Relaxed structures: YTlSeTe

Films of YTlSeTe with (11-20) faces were cut to different thicknesses. Each has the bulk's composition, and bare surfaces. Indices refer to the conventional cell of the ordered crystal (P-6m2). The in-plane lattice was held at the bulk's, and all atoms relaxed.

The (11-20) surface of YTlSeTe (P-6m2), 4.2 Å film, relaxed in HSE06:
16
Lattice="16.0507 0 0 0 7.427 0 0 0 15.1056" pbc="T T F"
Te 5.722 4.217 6.164
Te 10.329 4.217 6.164
Tl 0 3.162 6.435
Se 2.227 0.777 6.517
Se 13.823 0.777 6.517
Tl 8.025 1.624 6.538
Y 3.905 6.228 7.349
Y 12.146 6.228 7.349
Y 3.905 2.515 7.756
Y 12.146 2.515 7.756
Se 2.227 4.491 8.588
Se 13.823 4.491 8.588
Tl 8.025 5.338 8.568
Tl 0 6.875 8.671
Te 5.722 0.504 8.941
Te 10.329 0.504 8.941

The (11-20) surface of YTlSeTe (P-6m2), 4.2 Å film, relaxed in PBEsol:
16
Lattice="15.7616 0 0 0 7.2941 0 0 0 15.1056" pbc="T T F"
Te 5.656 4.074 6.186
Te 10.106 4.074 6.186
Se 2.154 0.821 6.528
Se 13.607 0.821 6.528
Tl 0 3.193 6.489
Tl 7.881 1.522 6.569
Y 3.835 6.12 7.269
Y 11.927 6.12 7.269
Y 3.835 2.473 7.837
Y 11.927 2.473 7.837
Tl 7.881 5.169 8.537
Se 2.154 4.468 8.577
Se 13.607 4.468 8.577
Tl 0 6.84 8.617
Te 5.656 0.427 8.919
Te 10.106 0.427 8.919

The (11-20) surface of YTlSeTe (P-6m2), 4.2 Å film, relaxed in r2SCAN:
16
Lattice="16.0382 0 0 0 7.4294 0 0 0 15.1056" pbc="T T F"
Te 5.718 4.209 6.161
Te 10.32 4.209 6.161
Tl 0 3.197 6.446
Se 2.21 0.786 6.516
Se 13.828 0.786 6.516
Tl 8.019 1.592 6.553
Y 3.893 6.231 7.339
Y 12.145 6.231 7.339
Y 3.893 2.516 7.767
Y 12.145 2.516 7.767
Se 2.21 4.501 8.589
Se 13.828 4.501 8.589
Tl 8.019 5.307 8.553
Tl 0 6.911 8.659
Te 5.718 0.494 8.945
Te 10.32 0.494 8.945

The (11-20) surface of YTlSeTe (P-6m2), 6.3 Å film, relaxed in HSE06:
24
Lattice="16.0507 0 0 0 7.427 0 0 0 17.2113" pbc="T T F"
Tl 0 2.777 5.787
Tl 8.025 1.939 5.888
Te 5.48 3.872 6.244
Te 10.571 3.872 6.244
Se 2.37 1.082 6.533
Se 13.681 1.082 6.533
Y 3.874 6.26 6.779
Y 12.177 6.26 6.779
Te 5.827 0.143 8.606
Te 10.224 0.143 8.606
Y 3.839 2.513 8.606
Y 12.212 2.513 8.606
Se 2.299 4.935 8.606
Tl 8.025 4.898 8.606
Se 13.751 4.935 8.606
Tl 0 7.332 8.606
Y 3.874 6.26 10.432
Y 12.177 6.26 10.432
Se 2.37 1.082 10.678
Se 13.681 1.082 10.678
Te 5.48 3.872 10.968
Te 10.571 3.872 10.968
Tl 8.025 1.939 11.323
Tl 0 2.777 11.424

The (11-20) surface of YTlSeTe (P-6m2), 6.3 Å film, relaxed in PBEsol:
24
Lattice="15.7616 0 0 0 7.2941 0 0 0 17.2113" pbc="T T F"
Tl 7.881 1.782 6.12
Tl 0 2.945 6.155
Te 5.426 3.783 6.298
Te 10.336 3.783 6.298
Se 2.293 1.085 6.561
Se 13.468 1.085 6.561
Y 3.782 6.136 6.787
Y 11.98 6.136 6.787
Te 5.753 0.1 8.606
Te 10.009 0.1 8.606
Y 3.774 2.453 8.606
Y 11.988 2.453 8.606
Se 2.195 4.834 8.606
Tl 7.881 4.771 8.606
Se 13.566 4.834 8.606
Tl 0 7.22 8.606
Y 3.782 6.136 10.425
Y 11.98 6.136 10.425
Se 2.293 1.085 10.65
Se 13.468 1.085 10.65
Te 5.426 3.783 10.913
Te 10.336 3.783 10.913
Tl 7.881 1.782 11.092
Tl 0 2.945 11.056

The (11-20) surface of YTlSeTe (P-6m2), 6.3 Å film, relaxed in r2SCAN:
24
Lattice="16.0382 0 0 0 7.4294 0 0 0 17.2113" pbc="T T F"
Tl 8.019 1.902 5.971
Tl 0 2.897 6.006
Te 5.481 3.868 6.239
Te 10.557 3.868 6.239
Se 2.35 1.085 6.54
Se 13.688 1.085 6.54
Y 3.853 6.254 6.77
Y 12.185 6.254 6.77
Te 5.82 0.123 8.606
Te 10.218 0.123 8.606
Y 3.836 2.503 8.606
Y 12.202 2.503 8.606
Se 2.276 4.919 8.606
Tl 8.019 4.878 8.606
Se 13.762 4.919 8.606
Tl 0 7.33 8.606
Y 3.853 6.254 10.442
Y 12.185 6.254 10.442
Se 2.35 1.085 10.671
Se 13.688 1.085 10.671
Te 5.481 3.868 10.972
Te 10.557 3.868 10.972
Tl 8.019 1.902 11.241
Tl 0 2.897 11.205

The (11-20) surface of YTlSeTe (P-6m2), 8.4 Å film, relaxed in HSE06:
32
Lattice="16.0507 0 0 0 7.427 0 0 0 19.3169" pbc="T T F"
Tl 0 2.939 5.986
Te 5.435 3.885 6.11
Te 10.616 3.885 6.11
Tl 8.025 1.789 6.154
Se 2.295 1.035 6.541
Se 13.756 1.035 6.541
Y 3.858 6.24 6.915
Y 12.193 6.24 6.915
Tl 8.025 5.02 8.157
Y 3.862 2.515 8.386
Y 12.188 2.515 8.386
Tl 0 7.279 8.533
Te 5.782 0.123 8.664
Te 10.269 0.123 8.664
Se 2.351 4.923 8.716
Se 13.699 4.923 8.716
Se 2.351 1.209 10.601
Se 13.699 1.209 10.601
Te 5.782 3.836 10.653
Te 10.269 3.836 10.653
Tl 0 3.565 10.784
Y 3.862 6.228 10.931
Y 12.188 6.228 10.931
Tl 8.025 1.307 11.16
Y 3.858 2.526 12.402
Y 12.193 2.526 12.402
Se 2.295 4.748 12.776
Se 13.756 4.748 12.776
Te 5.435 0.171 13.207
Te 10.616 0.171 13.207
Tl 8.025 5.502 13.163
Tl 0 6.653 13.331

The (11-20) surface of YTlSeTe (P-6m2), 8.4 Å film, relaxed in PBEsol:
32
Lattice="15.7616 0 0 0 7.2941 0 0 0 19.3169" pbc="T T F"
Te 5.387 3.787 6.194
Te 10.375 3.787 6.194
Tl 7.881 1.662 6.347
Tl 0 3.124 6.453
Se 2.207 1.039 6.609
Se 13.555 1.039 6.609
Y 3.779 6.129 6.922
Y 11.983 6.129 6.922
Tl 7.881 4.877 8.199
Y 3.791 2.456 8.423
Y 11.971 2.456 8.423
Tl 0 7.165 8.562
Te 5.711 0.089 8.678
Te 10.051 0.089 8.678
Se 2.261 4.831 8.71
Se 13.501 4.831 8.71
Se 2.261 1.184 10.607
Se 13.501 1.184 10.607
Te 5.711 3.736 10.639
Te 10.051 3.736 10.639
Tl 0 3.518 10.754
Y 3.791 6.103 10.894
Y 11.971 6.103 10.894
Tl 7.881 1.23 11.117
Y 3.779 2.481 12.395
Y 11.983 2.481 12.395
Se 2.207 4.686 12.708
Se 13.555 4.686 12.708
Tl 0 6.771 12.864
Tl 7.881 5.309 12.97
Te 5.387 0.14 13.123
Te 10.375 0.14 13.123

The (11-20) surface of YTlSeTe (P-6m2), 8.4 Å film, relaxed in r2SCAN:
32
Lattice="16.0382 0 0 0 7.4294 0 0 0 19.3169" pbc="T T F"
Te 5.433 3.877 6.107
Te 10.605 3.877 6.107
Tl 8.019 1.766 6.201
Tl 0 3.06 6.226
Se 2.262 1.042 6.565
Se 13.776 1.042 6.565
Y 3.839 6.241 6.894
Y 12.199 6.241 6.894
Tl 8.019 4.992 8.167
Y 3.859 2.508 8.384
Y 12.179 2.508 8.384
Te 5.78 0.108 8.649
Te 10.258 0.108 8.649
Tl 0 7.28 8.564
Se 2.339 4.915 8.702
Se 13.699 4.915 8.702
Se 2.339 1.2 10.615
Se 13.699 1.2 10.615
Te 5.78 3.823 10.668
Te 10.258 3.823 10.668
Tl 0 3.566 10.753
Y 3.859 6.223 10.933
Y 12.179 6.223 10.933
Tl 8.019 1.277 11.15
Y 3.839 2.527 12.423
Y 12.199 2.527 12.423
Se 2.262 4.756 12.752
Se 13.776 4.756 12.752
Tl 8.019 5.481 13.116
Tl 0 6.775 13.091
Te 5.433 0.163 13.21
Te 10.605 0.163 13.21

The (11-20) surface of YTlSeTe (P-6m2), 10.5 Å film, relaxed in HSE06:
40
Lattice="16.0507 0 0 0 7.427 0 0 0 21.4226" pbc="T T F"
Tl 0 2.848 5.789
Tl 8.025 1.904 5.939
Te 5.384 3.856 6.101
Te 10.666 3.856 6.101
Se 2.243 1.035 6.591
Se 13.808 1.035 6.591
Y 3.783 6.215 6.818
Y 12.267 6.215 6.818
Tl 8.025 4.924 8.27
Te 5.764 0.079 8.521
Te 10.287 0.079 8.521
Y 3.857 2.508 8.49
Y 12.194 2.508 8.49
Se 2.305 4.927 8.687
Se 13.746 4.927 8.687
Tl 0 7.376 8.658
Se 2.453 1.293 10.711
Se 13.598 1.293 10.711
Tl 8.025 1.404 10.711
Tl 0 3.564 10.711
Te 5.68 3.764 10.711
Te 10.37 3.764 10.711
Y 3.894 6.245 10.711
Y 12.157 6.245 10.711
Se 2.305 4.927 12.735
Se 13.746 4.927 12.735
Tl 0 7.376 12.764
Te 5.764 0.079 12.901
Te 10.287 0.079 12.901
Y 3.857 2.508 12.933
Y 12.194 2.508 12.933
Tl 8.025 4.924 13.153
Y 3.783 6.215 14.605
Y 12.267 6.215 14.605
Se 2.243 1.035 14.831
Se 13.808 1.035 14.831
Te 5.384 3.856 15.322
Te 10.666 3.856 15.322
Tl 8.025 1.904 15.483
Tl 0 2.848 15.634

The (11-20) surface of YTlSeTe (P-6m2), 10.5 Å film, relaxed in PBEsol:
40
Lattice="15.7616 0 0 0 7.2941 0 0 0 21.4226" pbc="T T F"
Tl 7.881 1.771 6.225
Tl 0 3.049 6.243
Te 5.332 3.771 6.196
Te 10.43 3.771 6.196
Se 2.168 1.044 6.658
Se 13.594 1.044 6.658
Y 3.698 6.104 6.852
Y 12.064 6.104 6.852
Tl 7.881 4.798 8.319
Y 3.786 2.452 8.527
Y 11.975 2.452 8.527
Te 5.687 0.046 8.568
Te 10.075 0.046 8.568
Se 2.205 4.828 8.707
Se 13.556 4.828 8.707
Tl 0 7.254 8.717
Se 2.359 1.267 10.711
Se 13.403 1.267 10.711
Tl 7.881 1.353 10.711
Tl 0 3.495 10.711
Te 5.617 3.692 10.711
Te 10.144 3.692 10.711
Y 3.795 6.117 10.711
Y 11.967 6.117 10.711
Se 2.205 4.828 12.716
Se 13.556 4.828 12.716
Tl 0 7.254 12.705
Te 5.687 0.046 12.854
Te 10.075 0.046 12.854
Y 3.786 2.452 12.895
Y 11.975 2.452 12.895
Tl 7.881 4.798 13.103
Y 3.698 6.104 14.57
Y 12.064 6.104 14.57
Se 2.168 1.044 14.765
Se 13.594 1.044 14.765
Tl 7.881 1.771 15.198
Tl 0 3.049 15.179
Te 5.332 3.771 15.227
Te 10.43 3.771 15.227

The (11-20) surface of YTlSeTe (P-6m2), 10.5 Å film, relaxed in r2SCAN:
40
Lattice="16.0382 0 0 0 7.4294 0 0 0 21.4226" pbc="T T F"
Tl 8.019 1.887 6.027
Tl 0 2.986 6.026
Te 5.373 3.854 6.091
Te 10.665 3.854 6.091
Se 2.209 1.042 6.61
Se 13.829 1.042 6.61
Y 3.756 6.216 6.802
Y 12.282 6.216 6.802
Tl 8.019 4.906 8.273
Te 5.758 0.064 8.509
Te 10.28 0.064 8.509
Y 3.851 2.502 8.481
Y 12.187 2.502 8.481
Se 2.285 4.918 8.685
Se 13.753 4.918 8.685
Tl 0 7.377 8.702
Se 2.45 1.287 10.711
Se 13.588 1.287 10.711
Tl 8.019 1.384 10.711
Tl 0 3.553 10.711
Te 5.685 3.759 10.711
Te 10.354 3.759 10.711
Y 3.886 6.237 10.711
Y 12.152 6.237 10.711
Se 2.285 4.918 12.738
Se 13.753 4.918 12.738
Tl 0 7.377 12.721
Te 5.758 0.064 12.914
Te 10.28 0.064 12.914
Y 3.851 2.502 12.942
Y 12.187 2.502 12.942
Tl 8.019 4.906 13.149
Y 3.756 6.216 14.621
Y 12.282 6.216 14.621
Se 2.209 1.042 14.812
Se 13.829 1.042 14.812
Te 5.373 3.854 15.331
Te 10.665 3.854 15.331
Tl 8.019 1.887 15.396
Tl 0 2.986 15.396

The (11-20) surface of YTlSeTe (P-6m2), 10.5 Å film, relaxed in r2SCAN+rVV10:
40
Lattice="15.9284 0 0 0 7.3681 0 0 0 21.4226" pbc="T T F"
Tl 7.964 1.808 6.12
Te 5.351 3.815 6.116
Te 10.577 3.815 6.116
Tl 0 3.076 6.193
Se 2.172 1.047 6.638
Se 13.756 1.047 6.638
Y 3.72 6.167 6.807
Y 12.208 6.167 6.807
Tl 7.964 4.84 8.293
Te 5.732 0.051 8.521
Te 10.197 0.051 8.521
Y 3.829 2.48 8.492
Y 12.099 2.48 8.492
Se 2.249 4.876 8.694
Se 13.68 4.876 8.694
Tl 0 7.324 8.74
Se 2.424 1.279 10.711
Se 13.504 1.279 10.711
Tl 7.964 1.351 10.711
Tl 0 3.52 10.711
Te 5.664 3.726 10.711
Te 10.264 3.726 10.711
Y 3.856 6.181 10.711
Y 12.072 6.181 10.711
Se 2.249 4.876 12.729
Se 13.68 4.876 12.729
Tl 0 7.324 12.682
Te 5.732 0.051 12.901
Te 10.197 0.051 12.901
Y 3.829 2.48 12.93
Y 12.099 2.48 12.93
Tl 7.964 4.84 13.13
Y 3.72 6.167 14.616
Y 12.208 6.167 14.616
Se 2.172 1.047 14.785
Se 13.756 1.047 14.785
Tl 0 3.076 15.23
Tl 7.964 1.808 15.302
Te 5.351 3.815 15.307
Te 10.577 3.815 15.307
